Crystal record: ScInSe2Te (R3m)

This crystal was derived from SbGaSe2Te (R3m; itself made from Sb2Se2Te by substitution) by replacing Sb by In, then replacing In by Sc, then replacing Ga by In.

Method
The geometry is from PBE+D3(BJ) (VASP, 450 eV cutoff) under symmetry constraints. Single-point runs followed with r2SCAN+rVV10 (VASP) and LDA (Quantum ESPRESSO).

Computing times, on virtual CPUs of a shared server
Method | k-points | One run
PBE+D3(BJ) (VASP) | 11×11×11 | not given
LDA (Quantum ESPRESSO) | 11×11×11 | 8.2 min on 4 CPUs
r2SCAN+rVV10 (VASP) | 11×11×11 | not given
One run is the wall time to compute the 5-atom cell from scratch, at fixed geometry with those k-points, plus any analysis of its bands, orbitals and charges, which differs between methods.

A machine-learned potential finds that this structure, once disturbed, distorts and gains at least 35 meV per atom. Spin-orbit coupling is left out of the properties listed below, though the crystal holds Te.

Structure
data_ScInSe2Te
_symmetry_space_group_name_H-M 'R3m'
_symmetry_Int_Tables_number 160
_cell_length_a 3.998
_cell_length_b 3.998
_cell_length_c 28.451
_cell_angle_alpha 90
_cell_angle_beta 90
_cell_angle_gamma 120
loop_
_atom_site_label
_atom_site_fract_x
_atom_site_fract_y
_atom_site_fract_z
In1 0 0 0.5988
Se1 0 0 0.9994
Se2 0 0 0.7708
Sc1 0 0 0.3924
Te1 0 0 0.2095

Sc has 6 Se at 2.64 to 2.86 Å; In has 3 Se at 3.00 and 3 Te at 2.81 Å.

Properties
Band gap (eV): PBE+D3(BJ) gives 0.22, r2SCAN+rVV10 gives 0.44, LDA gives 0.12
Formation energy (eV/atom): PBE+D3(BJ) gives −0.937
Volume per atom (Å³): PBE+D3(BJ) gives 26.25